Relaxed structures: Y2IrPt3Al4

In Y2IrPt3Al4, one Y atom in 8 was replaced by La or Ta. All runs used one cell of 40 atoms, in which the atoms and the lattice relaxed.

Y2IrPt3Al4 (P-4m2), relaxed in r2SCAN:
{"group": "P-4m2", "cell": {"a": 4.181, "c": 10.35}, "sites": [["Al", "1c", 0.5, 0.5, 0.5], ["Al", "1d", 0, 0, 0.5], ["Al", "2g", 0, 0.5, 0.873], ["Ir", "1a", 0, 0, 0], ["Pt", "1b", 0.5, 0.5, 0], ["Pt", "2g", 0, 0.5, 0.6361], ["Y", "2g", 0, 0.5, 0.2425]]}

Y2IrPt3Al4 (P-4m2), relaxed in PBEsol:
{"group": "P-4m2", "cell": {"a": 4.151, "c": 10.358}, "sites": [["Al", "1c", 0.5, 0.5, 0.5], ["Al", "1d", 0, 0, 0.5], ["Al", "2g", 0, 0.5, 0.872], ["Ir", "1a", 0, 0, 0], ["Pt", "1b", 0.5, 0.5, 0], ["Pt", "2g", 0, 0.5, 0.6366], ["Y", "2g", 0, 0.5, 0.2416]]}

Y2IrPt3Al4 (P-4m2), relaxed in r2SCAN+D3(BJ):
{"group": "P-4m2", "cell": {"a": 4.162, "c": 10.298}, "sites": [["Al", "1c", 0.5, 0.5, 0.5], ["Al", "1d", 0, 0, 0.5], ["Al", "2g", 0, 0.5, 0.8727], ["Ir", "1a", 0, 0, 0], ["Pt", "1b", 0.5, 0.5, 0], ["Pt", "2g", 0, 0.5, 0.6362], ["Y", "2g", 0, 0.5, 0.2429]]}

Y2IrPt3Al4 (P-4m2), relaxed in HSE06:
{"group": "P-4m2", "cell": {"a": 4.171, "c": 10.37}, "sites": [["Al", "1c", 0.5, 0.5, 0.5], ["Al", "1d", 0, 0, 0.5], ["Al", "2g", 0, 0.5, 0.8734], ["Ir", "1a", 0, 0, 0], ["Pt", "1b", 0.5, 0.5, 0], ["Pt", "2g", 0, 0.5, 0.6364], ["Y", "2g", 0, 0.5, 0.2417]]}

Y2IrPt3Al4 (P-4m2), relaxed in HISS:
{"group": "P-4m2", "cell": {"a": 4.167, "c": 10.326}, "sites": [["Al", "1c", 0.5, 0.5, 0.5], ["Al", "1d", 0, 0, 0.5], ["Al", "2g", 0, 0.5, 0.8739], ["Ir", "1a", 0, 0, 0], ["Pt", "1b", 0.5, 0.5, 0], ["Pt", "2g", 0, 0.5, 0.6364], ["Y", "2g", 0, 0.5, 0.2418]]}

La substituting for Y in Y2IrPt3Al4 (P-4m2), 1 in 8, relaxed in r2SCAN:
40
Lattice="0 8.3811 0 -8.3877 0 0 4.1938 4.1906 10.3743" pbc="T T T"
Al -6.274 4.205 1.303
Al -2.113 4.205 1.303
Al -6.274 8.366 1.303
Al -2.113 8.366 1.303
Y -4.194 2.095 2.517
Y -4.194 6.286 2.507
Y 0 6.286 2.51
La 0 2.095 2.56
Pt -6.264 4.217 3.781
Pt -2.124 4.217 3.781
Pt -6.264 8.355 3.781
Pt -2.124 8.355 3.781
Al -4.194 4.185 5.212
Al 0 4.22 5.191
Al -2.091 6.286 5.213
Al 2.091 6.286 5.213
Al -4.194 8.387 5.212
Al 0 8.352 5.191
Al -6.26 10.476 5.195
Al -2.128 10.476 5.195
Pt -4.194 6.286 6.612
Pt 0 6.286 6.62
Pt -4.194 10.476 6.624
Pt 0 10.476 6.552
Y -2.095 4.19 7.857
Y 2.095 4.19 7.857
Y -2.095 8.381 7.857
Y 2.095 8.381 7.857
Al 0 10.476 9.021
Al -4.194 6.286 9.069
Al 0 6.286 9.058
Al -4.194 10.476 9.063
Ir 0 4.184 10.351
Pt -2.088 6.286 10.367
Pt 2.088 6.286 10.367
Ir -4.194 8.389 10.371
Ir 0 8.388 10.351
Pt -2.09 10.476 10.354
Pt 2.09 10.476 10.354
Ir -4.194 12.564 10.371

La substituting for Y in Y2IrPt3Al4 (P-4m2), 1 in 8, relaxed in PBEsol:
40
Lattice="0 8.3245 0 -8.3298 0 0 4.1649 4.1622 10.369" pbc="T T T"
Ir 0 4.17 0
Ir 0 8.317 0
Al -6.231 4.176 1.315
Al -2.099 4.176 1.315
Al -6.231 8.311 1.315
Al -2.099 8.311 1.315
Y -4.165 2.081 2.508
Y -4.165 6.243 2.497
Y 0 6.243 2.5
La 0 2.081 2.55
Pt -6.22 4.188 3.774
Pt -2.11 4.188 3.774
Pt -6.22 8.298 3.774
Pt -2.11 8.298 3.774
Al -4.165 4.158 5.211
Al 0 4.188 5.183
Al -2.078 6.243 5.211
Al 2.078 6.243 5.211
Al -4.165 8.329 5.211
Al 0 8.298 5.183
Al -6.22 10.406 5.187
Al -2.11 10.406 5.187
Pt -4.165 6.243 6.615
Pt 0 6.243 6.618
Pt -4.165 10.406 6.622
Pt 0 10.406 6.553
Y -2.081 4.162 7.861
Y 2.081 4.162 7.861
Y -2.081 8.325 7.861
Y 2.081 8.325 7.861
Al 0 6.243 9.043
Al -4.165 10.406 9.048
Al 0 10.406 9.006
Al -4.165 6.243 9.057
Ir 0 4.156 10.346
Ir 0 8.331 10.346
Pt -2.075 10.406 10.349
Pt 2.075 10.406 10.349
Pt -2.073 6.243 10.364
Pt 2.073 6.243 10.364

La substituting for Y in Y2IrPt3Al4 (P-4m2), 1 in 8, relaxed in r2SCAN+D3(BJ):
40
Lattice="0 8.3412 0 -8.3491 0 0 4.1746 4.1706 10.3226" pbc="T T T"
Al -6.245 4.185 1.301
Al -2.104 4.185 1.301
Al -6.245 8.326 1.301
Al -2.104 8.326 1.301
Y -4.175 2.085 2.508
La 0 2.085 2.549
Y -4.175 6.256 2.499
Y 0 6.256 2.501
Pt -6.235 4.197 3.761
Pt -2.114 4.197 3.761
Pt -6.235 8.315 3.761
Pt -2.114 8.315 3.761
Al -4.175 4.164 5.187
Al 0 4.2 5.164
Al -2.081 6.256 5.187
Al 2.081 6.256 5.187
Al -4.175 8.347 5.187
Al 0 8.312 5.164
Al -6.231 10.426 5.169
Al -2.118 10.426 5.169
Pt 0 10.426 6.52
Pt -4.175 6.256 6.58
Pt 0 6.256 6.588
Pt -4.175 10.426 6.593
Y -2.085 4.17 7.813
Y 2.085 4.17 7.813
Y -2.085 8.342 7.813
Y 2.085 8.342 7.813
Al -4.175 6.256 9.019
Al 0 6.256 9.011
Al -4.175 10.426 9.016
Al 0 10.427 8.972
Ir 0 4.164 10.3
Pt -2.078 6.256 10.315
Pt 2.078 6.256 10.315
Ir -4.175 8.348 10.32
Ir 0 8.348 10.3
Pt -2.08 10.426 10.302
Pt 2.08 10.426 10.302
Ir -4.175 12.505 10.32

La substituting for Y in Y2IrPt3Al4 (P-4m2), 1 in 8, relaxed in HSE06:
40
Lattice="0 8.3533 0 -8.371 0 0 4.1855 4.1767 10.3981" pbc="T T T"
Al -6.266 4.187 1.302
Al -2.105 4.187 1.302
Al -6.266 8.343 1.302
Al -2.105 8.343 1.302
Y -4.185 2.088 2.515
Y -4.185 6.265 2.492
Y 0 6.265 2.505
La 0 2.088 2.57
Pt -6.246 4.21 3.787
Pt -2.125 4.21 3.787
Pt -6.246 8.32 3.787
Pt -2.125 8.32 3.787
Al -4.185 4.169 5.227
Al 0 4.209 5.196
Al -2.085 6.265 5.231
Al 2.085 6.265 5.231
Al 0 8.321 5.196
Al -4.185 8.361 5.227
Al -6.245 10.442 5.201
Al -2.126 10.442 5.201
Pt -4.185 6.265 6.633
Pt 0 6.265 6.642
Pt -4.185 10.442 6.643
Pt 0 10.442 6.56
Y -2.09 4.177 7.884
Y 2.09 4.177 7.884
Y -2.09 8.353 7.884
Y 2.09 8.353 7.884
Al 0 10.442 9.043
Al -4.185 6.265 9.097
Al 0 6.265 9.086
Al -4.185 10.442 9.087
Ir 0 4.169 10.378
Pt -2.084 6.265 10.39
Pt 2.084 6.265 10.39
Ir -4.185 8.362 10.394
Ir 0 8.361 10.378
Pt -2.086 10.442 10.377
Pt 2.086 10.442 10.377
Ir -4.185 12.522 10.394

La substituting for Y in Y2IrPt3Al4 (P-4m2), 1 in 8, relaxed in HISS:
40
Lattice="0 8.3404 0 -8.3621 0 0 4.181 4.1702 10.363" pbc="T T T"
Al -6.261 4.18 1.292
Al -2.101 4.18 1.292
Al -6.261 8.331 1.292
Al -2.101 8.331 1.292
Y -4.181 2.085 2.505
Y -4.181 6.255 2.481
Y 0 6.255 2.495
La 0 2.085 2.565
Pt -6.237 4.206 3.774
Pt -2.125 4.206 3.774
Pt -6.237 8.305 3.774
Pt -2.125 8.305 3.774
Al -4.181 4.161 5.211
Al 0 4.205 5.178
Al -2.08 6.255 5.216
Al 2.08 6.255 5.216
Al 0 8.305 5.178
Al -4.181 8.35 5.211
Al -6.236 10.426 5.184
Al -2.126 10.426 5.184
Pt 0 10.426 6.534
Pt -4.181 6.255 6.61
Pt 0 6.255 6.623
Pt -4.181 10.426 6.624
Y -2.086 4.169 7.858
Y 2.086 4.169 7.858
Y -2.086 8.341 7.858
Y 2.086 8.341 7.858
Al 0 10.426 9.017
Al -4.181 6.255 9.07
Al 0 6.255 9.062
Al -4.181 10.426 9.062
Ir 0 4.163 10.344
Ir 0 8.348 10.344
Pt -2.084 10.426 10.342
Pt 2.084 10.426 10.342
Pt -2.083 6.255 10.352
Pt 2.083 6.255 10.352
Ir -4.181 8.348 10.357
Ir -4.181 12.503 10.357

Ta substituting for Y in Y2IrPt3Al4 (P-4m2), 1 in 8, relaxed in r2SCAN (doubtful: the result may have an error that comes from the set-up or the analysis):
40
Lattice="0 8.1937 0 -8.3633 0 0 4.1817 4.0968 10.4581" pbc="T T T"
Pt -6.309 6.145 0.041
Pt -2.054 6.145 0.041
Ir -4.182 0.033 0.052
Ir -4.182 4.064 0.052
Ir 0 4.076 0.067
Ir 0 8.215 0.067
Al -6.279 4.068 1.383
Al -2.085 4.068 1.383
Al -6.279 8.222 1.383
Al -2.085 8.222 1.383
Ta 0 2.048 1.924
Y -4.182 6.145 2.538
Y -4.182 2.048 2.576
Y 0 6.145 2.595
Pt -6.302 4.048 3.812
Pt -2.061 4.048 3.812
Pt -6.302 8.242 3.812
Pt -2.061 8.242 3.812
Al 0 4.026 5.222
Al -4.182 4.109 5.189
Al -6.249 6.145 5.2
Al -2.114 6.145 5.2
Al -4.182 8.181 5.189
Al 0 8.265 5.222
Al -2.046 10.242 5.286
Al 2.046 10.242 5.286
Pt -4.182 6.145 6.648
Pt 0 6.145 6.59
Pt -4.182 10.242 6.635
Pt 0 10.242 6.789
Y -2.104 4.11 7.926
Y 2.104 4.11 7.926
Y -2.104 8.181 7.926
Y 2.104 8.181 7.926
Al -4.182 6.145 9.097
Al 0 6.145 9.061
Al -4.182 10.242 9.099
Al 0 10.242 9.233
Pt -2.076 6.145 10.432
Pt 2.076 6.145 10.432

Ta substituting for Y in Y2IrPt3Al4 (P-4m2), 1 in 8, relaxed in PBEsol (doubtful: the result may have an error that comes from the set-up or the analysis):
40
Lattice="0 8.1417 0 -8.3017 0 0 4.1508 4.0709 10.4636" pbc="T T T"
Pt -6.266 6.106 0.041
Pt -2.036 6.106 0.041
Ir -4.151 0.037 0.053
Ir -4.151 4.034 0.053
Ir 0 4.052 0.062
Ir 0 8.161 0.062
Al -6.232 4.043 1.392
Al -2.07 4.043 1.392
Al -6.232 8.169 1.392
Al -2.07 8.169 1.392
Ta 0 2.035 1.93
Y -4.151 6.106 2.532
Y -4.151 2.035 2.569
Y 0 6.106 2.59
Pt -6.261 4.015 3.809
Pt -2.04 4.015 3.809
Pt -6.261 8.198 3.809
Pt -2.04 8.198 3.809
Al 0 4.001 5.23
Al -4.151 4.081 5.183
Al -6.206 6.106 5.197
Al -2.096 6.106 5.197
Al -4.151 8.132 5.183
Al 0 8.212 5.23
Al -2.032 10.177 5.301
Al 2.032 10.177 5.301
Pt 0 6.106 6.599
Pt -4.151 10.177 6.645
Pt -4.151 6.106 6.651
Pt 0 10.177 6.806
Y -2.085 4.081 7.936
Y 2.085 4.081 7.936
Y -2.085 8.131 7.936
Y 2.085 8.131 7.936
Al -4.151 6.106 9.088
Al 0 6.106 9.054
Al -4.151 10.177 9.092
Al 0 10.177 9.234
Pt -2.063 6.106 10.436
Pt 2.063 6.106 10.436

Ta substituting for Y in Y2IrPt3Al4 (P-4m2), 1 in 8, relaxed in r2SCAN+D3(BJ) (doubtful: the result may have an error that comes from the set-up or the analysis):
40
Lattice="0 8.1513 0 -8.3223 0 0 4.1611 4.0756 10.3996" pbc="T T T"
Pt -6.275 6.113 0.041
Pt -2.047 6.113 0.041
Ir -4.161 0.03 0.055
Ir -4.161 4.045 0.055
Ir 0 4.057 0.058
Ir 0 8.17 0.058
Al -6.256 4.041 1.375
Al -2.066 4.041 1.375
Al -6.256 8.186 1.375
Al -2.066 8.186 1.375
Ta 0 2.038 1.988
Y -4.161 6.113 2.523
Y -4.161 2.038 2.555
Y 0 6.113 2.576
Pt -6.276 4.022 3.786
Pt -2.047 4.022 3.786
Pt -6.276 8.205 3.786
Pt -2.047 8.205 3.786
Al 0 4.004 5.193
Al -4.161 4.088 5.153
Al -6.219 6.113 5.164
Al -2.104 6.113 5.164
Al -4.161 8.139 5.153
Al 0 8.223 5.193
Al -2.035 10.189 5.26
Al 2.035 10.189 5.26
Pt -4.161 6.113 6.61
Pt 0 6.113 6.552
Pt -4.161 10.189 6.597
Pt 0 10.189 6.755
Y -2.096 4.091 7.882
Y 2.096 4.091 7.882
Y -2.096 8.135 7.882
Y 2.096 8.135 7.882
Al -4.161 6.113 9.045
Al 0 6.113 9.01
Al -4.161 10.189 9.047
Al 0 10.189 9.179
Pt -2.069 6.113 10.371
Pt 2.069 6.113 10.371

Ta substituting for Y in Y2IrPt3Al4 (P-4m2), 1 in 8, relaxed in HSE06 (doubtful: the result may have an error that comes from the set-up or the analysis):
40
Lattice="0 8.1487 0 -8.368 0 0 4.184 4.0744 10.471" pbc="T T T"
Pt -6.314 6.112 0.038
Pt -2.054 6.112 0.038
Ir -4.184 0.037 0.054
Ir -4.184 4.038 0.054
Ir 0 4.051 0.077
Ir 0 8.172 0.077
Al -6.275 4.054 1.382
Al -2.093 4.054 1.382
Al -6.275 8.169 1.382
Al -2.093 8.169 1.382
Ta 0 2.037 1.904
Y -4.184 6.112 2.547
Y -4.184 2.037 2.566
Y 0 6.112 2.603
Pt -6.312 4.003 3.814
Pt -2.056 4.003 3.814
Pt -6.312 8.22 3.814
Pt -2.056 8.22 3.814
Al 0 3.989 5.228
Al -4.184 4.087 5.182
Al -6.247 6.112 5.192
Al -2.121 6.112 5.192
Al -4.184 8.136 5.182
Al 0 8.234 5.228
Al -2.043 10.186 5.325
Al 2.043 10.186 5.325
Pt -4.184 6.112 6.647
Pt 0 6.112 6.581
Pt -4.184 10.186 6.643
Pt 0 10.186 6.825
Y -2.113 4.092 7.938
Y 2.113 4.092 7.938
Y -2.113 8.131 7.938
Y 2.113 8.131 7.938
Al -4.184 6.112 9.102
Al 0 6.112 9.066
Al -4.184 10.186 9.113
Al 0 10.186 9.259
Pt -2.078 6.112 10.444
Pt 2.078 6.112 10.444

Ta substituting for Y in Y2IrPt3Al4 (P-4m2), 1 in 8, relaxed in HISS (doubtful: the result may have an error that comes from the set-up or the analysis):
40
Lattice="0 8.1428 0 -8.3283 0 0 4.1641 4.0714 10.4645" pbc="T T T"
Pt -6.282 6.107 0.039
Pt -2.047 6.107 0.039
Ir -4.164 0.035 0.051
Ir -4.164 4.036 0.051
Ir 0 4.048 0.073
Ir 0 8.166 0.073
Al -6.244 4.055 1.376
Al -2.084 4.055 1.376
Al -6.244 8.159 1.376
Al -2.084 8.159 1.376
Ta 0 2.036 1.886
Y -4.164 6.107 2.548
Y -4.164 2.036 2.558
Y 0 6.107 2.596
Pt -6.289 3.993 3.808
Pt -2.04 3.993 3.808
Pt -6.289 8.221 3.808
Pt -2.04 8.221 3.808
Al 0 3.984 5.237
Al -4.164 4.085 5.178
Al -6.217 6.107 5.18
Al -2.112 6.107 5.18
Al -4.164 8.129 5.178
Al 0 8.23 5.237
Al -2.026 10.179 5.326
Al 2.026 10.179 5.326
Pt -4.164 6.107 6.637
Pt 0 6.107 6.577
Pt -4.164 10.179 6.635
Pt 0 10.179 6.834
Y -2.106 4.092 7.94
Y 2.106 4.092 7.94
Y -2.106 8.122 7.94
Y 2.106 8.122 7.94
Al -4.164 6.107 9.097
Al 0 6.107 9.067
Al -4.164 10.179 9.112
Al 0 10.179 9.261
Pt -2.07 6.107 10.444
Pt 2.07 6.107 10.444
